Relaxed structures: Cs3Sb2Cl9

In Cs3Sb2Cl9, one Sb atom in 4 was replaced by As, Pb or Bi. All runs used one cell of 28 atoms, in which the atoms and the lattice relaxed.

Cs3Sb2Cl9 (P321), relaxed in revTPSS (VASP):
{"group": "P321", "cell": {"a": 7.781, "c": 9.409}, "sites": [["Cl", "3e", 0, 0.4985, 0], ["Cl", "6g", 0.178, 0.8204, 0.6692], ["Cs", "1a", 0, 0, 0], ["Cs", "2d", "1/3", "2/3", 0.3332], ["Sb", "2d", "1/3", "2/3", 0.819]]}

As substituting for Sb in Cs3Sb2Cl9 (P321), 1 in 4, relaxed in PBEsol (GPAW):
28
Lattice="7.4726 0 0 -3.7363 6.4714 0 0 0 18.2726" pbc="T T T"
Cs 0 0 0.014
Cl 3.729 0.003 0.02
Cl 1.875 3.241 0.02
Cl 5.606 3.227 0.02
Sb 3.736 2.157 1.747
Cl 1.919 1.113 3.13
Cl 5.549 1.106 3.13
Cs 0 4.314 3.095
Cl 3.741 4.253 3.13
Cs 3.736 2.157 6.154
Cl 0.001 2.345 6.161
Cl -1.706 5.298 6.161
Cl 1.705 5.3 6.161
As 0 4.314 7.435
Cs 0 0 9.129
Cl -1.818 3.263 9.075
Cl 1.82 3.265 9.075
Cl -0.002 6.415 9.075
Sb 3.736 2.157 10.735
Cl 1.941 1.121 12.142
Cl 5.531 1.12 12.142
Cl 3.737 4.23 12.142
Cs 0 4.314 12.114
Cl 0.004 2.224 15.18
Cs 3.736 2.157 15.167
Cl -1.812 5.356 15.18
Cl 1.808 5.363 15.18
Sb 0 4.314 16.559

As substituting for Sb in Cs3Sb2Cl9 (P321), 1 in 4, relaxed in LDA (CP2K):
28
Lattice="7.2532 0 0 -3.6266 6.2814 0 0 0 17.9177" pbc="T T T"
Cs 0 0 0.018
Cl 3.626 0.004 0.019
Cl 1.817 3.139 0.019
Cl 5.437 3.139 0.019
Sb 3.627 2.094 1.779
Cs 0 4.188 3.028
Cl 1.79 1.034 3.132
Cl 5.463 1.033 3.132
Cl 3.627 4.215 3.132
Cs 3.627 2.094 6.043
Cl 0 2.209 5.987
Cl -1.714 5.177 5.987
Cl 1.714 5.177 5.987
As 0 4.188 7.247
Cs 0 0 8.925
Cl -1.761 3.171 8.888
Cl 1.761 3.171 8.888
Cl 0 6.221 8.888
Sb 3.627 2.094 10.584
Cs 0 4.188 11.877
Cl 1.814 1.047 11.968
Cl 5.439 1.047 11.968
Cl 3.626 4.187 11.968
Cl 0 2.075 14.82
Cl -1.829 5.244 14.82
Cl 1.829 5.244 14.82
Cs 3.627 2.094 14.897
Sb 0 4.188 16.173

Pb substituting for Sb in Cs3Sb2Cl9 (P321), 1 in 4, relaxed in PBEsol (GPAW):
28
Lattice="7.5292 0 0 -3.7646 6.5205 0 0 0 18.447" pbc="T T T"
Cs 0 0 0.001
Sb 3.765 2.173 1.68
Cl 1.966 1.14 3.055
Cl 5.558 1.132 3.055
Cl 3.769 4.248 3.055
Cs 0 4.347 3.24
Cl 0.008 2.164 6.083
Cs 3.765 2.173 6.087
Cl -1.895 5.432 6.083
Cl 1.887 5.446 6.083
Pb 0 4.347 7.526
Cs 0 0 8.933
Cl 3.758 0.049 9.368
Cl 1.928 3.241 9.368
Cl 5.608 3.23 9.368
Sb 3.765 2.173 10.957
Cs 0 4.347 12.331
Cl 1.983 1.15 12.367
Cl 5.542 1.142 12.367
Cl 3.769 4.228 12.367
Cl 0.005 2.263 15.336
Cl -1.807 5.384 15.336
Cl 1.802 5.393 15.336
Cs 3.765 2.173 15.363
Sb 0 4.347 16.727
Cl -1.875 3.254 18.411
Cl 1.885 3.269 18.411
Cl -0.009 6.518 18.411

Pb substituting for Sb in Cs3Sb2Cl9 (P321), 1 in 4, relaxed in LDA (CP2K):
28
Lattice="7.3003 0 0 -3.6501 6.3222 0 0 0 18.0461" pbc="T T T"
Cs 0 0 -0.001
Sb 3.65 2.107 1.734
Cl 1.835 1.06 3.083
Cl 5.465 1.059 3.083
Cs 0 4.215 3.084
Cl 3.65 4.204 3.083
Cl 0 2.046 5.889
Cl -1.878 5.299 5.889
Cl 1.878 5.299 5.889
Cs 3.65 2.107 6.028
Pb 0 4.215 7.26
Cs 0 0 8.849
Cl 3.65 0.01 9.124
Cl 1.834 3.156 9.124
Cl 5.467 3.156 9.124
Sb 3.65 2.107 10.749
Cs 0 4.215 12.019
Cl 1.851 1.069 12.145
Cl 5.449 1.068 12.145
Cl 3.65 4.185 12.145
Cl 0 2.107 14.939
Cl -1.825 5.268 14.939
Cl 1.825 5.269 14.939
Cs 3.65 2.107 15.04
Sb 0 4.215 16.301
Cl -1.823 3.162 18.029
Cl 1.823 3.163 18.029
Cl 0 6.32 18.029

Bi substituting for Sb in Cs3Sb2Cl9 (P321), 1 in 4, relaxed in PBEsol (GPAW):
28
Lattice="7.5457 0 0 -3.7729 6.5348 0 0 0 18.5234" pbc="T T T"
Cs 0 0 0
Sb 3.773 2.178 1.701
Cl 1.959 1.145 3.084
Cl 5.574 1.124 3.084
Cl 3.785 4.265 3.084
Cs 0 4.357 3.125
Cl 0.018 2.179 6.127
Cs 3.773 2.178 6.107
Cl -1.895 5.429 6.127
Cl 1.876 5.461 6.127
Bi 0 4.357 7.542
Cs 0 0 9.125
Cl -1.861 3.241 9.301
Cl 1.896 3.302 9.301
Cl -0.035 6.526 9.301
Sb 3.773 2.178 11.036
Cl 5.565 1.126 12.409
Cl 1.965 1.153 12.409
Cl 3.788 4.257 12.409
Cs 0 4.357 12.398
Cl 0.013 2.264 15.417
Cl -1.818 5.391 15.417
Cl 1.805 5.414 15.417
Cs 3.773 2.178 15.463
Sb 0 4.357 16.805
Cl -1.871 3.247 18.512
Cl 1.896 3.291 18.512
Cl -0.025 6.531 18.512

Bi substituting for Sb in Cs3Sb2Cl9 (P321), 1 in 4, relaxed in revTPSS (VASP):
28
Lattice="7.8017 0 0 -3.9008 6.7565 0 0 0 18.9064" pbc="T T T"
Cs 0 0 0.004
Sb 3.901 2.252 1.684
Cl 2.09 1.231 3.094
Cl 5.691 1.195 3.094
Cl 3.922 4.331 3.094
Cs 0 4.504 3.204
Cs 3.901 2.252 6.225
Cl 0.026 2.327 6.313
Cl -1.899 5.57 6.313
Cl 1.872 5.616 6.313
Bi 0 4.504 7.766
Cs 0 0 9.229
Cl -1.899 3.356 9.501
Cl 1.944 3.434 9.501
Cl -0.045 6.723 9.501
Sb 3.901 2.252 11.223
Cl 2.103 1.239 12.617
Cl 5.677 1.202 12.617
Cl 3.922 4.316 12.617
Cs 0 4.504 12.644
Cs 3.901 2.252 15.815
Cl 0.022 2.421 15.785
Cl -1.815 5.527 15.785
Cl 1.793 5.565 15.785
Sb 0 4.504 17.2
Cl -1.929 3.346 18.89
Cl 1.968 3.413 18.89
Cl -0.039 6.754 18.89

Bi substituting for Sb in Cs3Sb2Cl9 (P321), 1 in 4, relaxed in LDA (CP2K):
28
Lattice="7.3113 0 0 -3.6557 6.3318 0 0 0 18.1657" pbc="T T T"
Sb 3.656 2.111 1.737
Cs 0 4.221 3.025
Cl 1.828 1.054 3.091
Cl 5.484 1.056 3.091
Cl 3.655 4.222 3.091
Cl 0.003 2.033 5.942
Cl -1.896 5.313 5.942
Cl 1.893 5.318 5.942
Cs 3.656 2.111 6.033
Bi 0 4.221 7.316
Cs 0 0 9.024
Cl 3.65 0.001 9.116
Cl 1.832 3.17 9.116
Cl 5.485 3.161 9.116
Sb 3.656 2.111 10.882
Cs 0 4.221 12.125
Cl 1.829 1.059 12.228
Cl 5.479 1.055 12.228
Cl 3.658 4.218 12.228
Cl -0.001 2.105 15.053
Cl -1.833 5.28 15.053
Cl 1.834 5.279 15.053
Cs 3.656 2.111 15.173
Sb 0 4.221 16.411
Cs 0 0 18.163
Cl -1.826 3.169 18.155
Cl 1.824 3.166 18.155
Cl 0.001 6.329 18.155
